Relaxed structures: SrCa5Zn6

Films of SrCa5Zn6 were cut with (010) or (100) faces. Each has the bulk's composition, and bare surfaces. Indices refer to the conventional cell of the ordered crystal (Cmmm). On the cubic axes of the simpler crystal in which Ca and Sr aren't told apart, (010) is of the type {110} and (100) is of the type {110}. The in-plane lattice was held at the bulk's, and all atoms relaxed.

SrCa5Zn6 (Cmmm), relaxed in PBEsol:
{"group": "Cmmm", "cell": {"a": 5.206, "b": 15.602, "c": 7.159}, "sites": [["Ca", "2d", 0, 0, 0.5], ["Ca", "4i", 0, 0.3326, 0], ["Ca", "4j", 0, 0.3345, 0.5], ["Sr", "2a", 0, 0, 0], ["Zn", "4l", 0, 0.5, 0.263], ["Zn", "8n", 0, 0.1705, 0.258]]}

The (010) surface of SrCa5Zn6 (Cmmm), 7.8 Å film, relaxed in r2SCAN:
12
Lattice="7.275 0 0 0 5.2585 0 0 0 18.315" pbc="T T F"
Ca 0 0 6.527
Ca 3.637 0 6.539
Zn 1.896 2.629 6.628
Zn 5.379 2.629 6.628
Zn 1.931 0 9.158
Zn 5.344 0 9.158
Sr 0 2.629 9.158
Ca 3.637 2.629 9.158
Zn 1.896 2.629 11.687
Zn 5.379 2.629 11.687
Ca 0 0 11.788
Ca 3.637 0 11.776

The (010) surface of SrCa5Zn6 (Cmmm), 7.8 Å film, relaxed in PBEsol:
12
Lattice="7.16 0 0 0 5.2056 0 0 0 18.315" pbc="T T F"
Ca 0 0 6.55
Ca 3.58 0 6.553
Zn 1.861 2.603 6.658
Zn 5.299 2.603 6.658
Zn 1.897 0 9.158
Zn 5.263 0 9.158
Sr 0 2.603 9.158
Ca 3.58 2.603 9.158
Zn 1.861 2.603 11.657
Zn 5.299 2.603 11.657
Ca 0 0 11.765
Ca 3.58 0 11.762

The (100) surface of SrCa5Zn6 (Cmmm), 7.8 Å film, relaxed in r2SCAN:
36
Lattice="15.7688 0 0 0 7.275 0 0 0 18.2079" pbc="T T F"
Sr 7.884 0 6.209
Ca 2.674 0 6.499
Ca 13.095 0 6.499
Ca 2.598 3.637 6.486
Ca 13.171 3.637 6.486
Zn 0 1.83 6.572
Ca 7.884 3.637 6.578
Zn 0 5.445 6.572
Zn 5.213 1.905 6.681
Zn 10.555 1.905 6.681
Zn 5.213 5.37 6.681
Zn 10.555 5.37 6.681
Sr 0 0 9.104
Ca 5.283 0 9.104
Ca 10.486 0 9.104
Zn 7.884 1.706 9.104
Zn 2.737 1.9 9.104
Zn 13.032 1.9 9.104
Ca 0 3.637 9.104
Ca 5.342 3.637 9.104
Ca 10.427 3.637 9.104
Zn 2.737 5.375 9.104
Zn 13.032 5.375 9.104
Zn 7.884 5.569 9.104
Zn 5.213 1.905 11.527
Zn 10.555 1.905 11.527
Zn 5.213 5.37 11.527
Zn 10.555 5.37 11.527
Zn 0 1.83 11.635
Ca 7.884 3.637 11.63
Zn 0 5.445 11.635
Ca 2.674 0 11.709
Ca 13.095 0 11.709
Ca 2.598 3.637 11.722
Ca 13.171 3.637 11.722
Sr 7.884 0 11.999

The (100) surface of SrCa5Zn6 (Cmmm), 7.8 Å film, relaxed in PBEsol:
36
Lattice="15.6008 0 0 0 7.16 0 0 0 18.2079" pbc="T T F"
Sr 7.8 0 6.222
Ca 2.621 0 6.518
Ca 12.98 0 6.518
Ca 2.59 3.58 6.499
Ca 13.01 3.58 6.499
Zn 0 1.839 6.607
Ca 7.8 3.58 6.599
Zn 0 5.321 6.607
Zn 5.161 1.853 6.708
Zn 10.44 1.853 6.708
Zn 5.161 5.307 6.708
Zn 10.44 5.307 6.708
Sr 0 0 9.104
Ca 5.209 0 9.104
Ca 10.392 0 9.104
Zn 7.8 1.656 9.104
Zn 2.7 1.874 9.104
Zn 12.901 1.874 9.104
Ca 0 3.58 9.104
Ca 5.291 3.58 9.104
Ca 10.309 3.58 9.104
Zn 2.7 5.286 9.104
Zn 12.901 5.286 9.104
Zn 7.8 5.504 9.104
Zn 5.161 1.853 11.5
Zn 10.44 1.853 11.5
Zn 5.161 5.307 11.5
Zn 10.44 5.307 11.5
Zn 0 1.839 11.601
Ca 7.8 3.58 11.609
Zn 0 5.321 11.6
Ca 2.621 0 11.69
Ca 12.98 0 11.69
Ca 2.59 3.58 11.708
Ca 13.01 3.58 11.708
Sr 7.8 0 11.986
